Orthorhombic ScNbPt2Sn2 from first principles

The starting structure is a calculated one from the Open Quantum Materials Database.

We optimised the atoms and lattice with plane-wave PBEsol in our DFT code, keeping the symmetry. We then ran the hybrid HSE06 (our DFT code) on the result. For comparison we relaxed it with the machine-learned potential PET-OMat-S+D3(BJ) and r2SCAN (our DFT code).

Computing times, on virtual CPUs of a shared AMD EPYC server
Method | k-points | One run
PBEsol (our DFT code) | 6×3×4 | 69 s on 1 CPU
r2SCAN (our DFT code) | 6×3×4 | 58 s on 1 CPU
OFR2 (VASP) | 6×3×4 | not given
HSEsol (VASP) | 3×2×2 | not given
HSE06 (our DFT code) | 4×2×3 | 97 s on 2 CPUs
PET-OMat-S+D3(BJ) | n/a | under 1 s on 1 CPU
One run is the wall time to compute the 12-atom cell from scratch, at fixed geometry with those k-points, plus any analysis of its bands, orbitals and charges, which differs between methods. Semilocal runs correct the energies, forces and stresses of HSE06 (our DFT code) for a coarse k-mesh, and a single run's time leaves them out.

Spin-orbit coupling is left out of the properties listed below, though the crystal holds Pt. The HSE06 k-mesh is coarse, which can put its gap about 0.1 eV off.

data_ScNbPt2Sn2
_symmetry_space_group_name_H-M 'Pmn21'
_symmetry_Int_Tables_number 31
_cell_length_a 4.423
_cell_length_b 8.861
_cell_length_c 6.26
_cell_angle_alpha 90
_cell_angle_beta 90
_cell_angle_gamma 90
loop_
_atom_site_label
_atom_site_fract_x
_atom_site_fract_y
_atom_site_fract_z
Sc1 0 0.1231 0.001
Nb1 0 0.6254 0.9932
Sn1 0 0.1218 0.5061
Sn2 0 0.629 0.4874
Pt1 0 0.3838 0.7358
Pt2 0 0.8655 0.7573

At 0 K, PBEsol finds no imaginary vibration at the zone centre.

Property | PBEsol | HSE06 | PET-OMat-S+D3(BJ) | r2SCAN
Band gap (eV) | 0.48 | 0.91 | n/a | 0.61
Formation energy (eV/atom) | −0.861 | n/a | −0.800 | −0.951
Volume per atom (Å³) | 20.45 | n/a | 20.63 | 20.82
Bulk modulus (GPa) | 145 | n/a | 140 | 144
Harmonic-mean electron mass (m_e) | 0.565 | 0.698 | n/a | 0.627
Harmonic-mean hole mass (m_e) | 0.86 | 0.73 | n/a | 0.82
Shear modulus (GPa) | 64 | n/a | 58 | 66
Debye temperature from elasticity (K) | 303 | n/a | 288 | 308
Highest TO phonon at Γ (cm⁻¹) | 260 | n/a | 267 | 262

In PBEsol the gap is indirect; the conduction edge is mainly Nb d.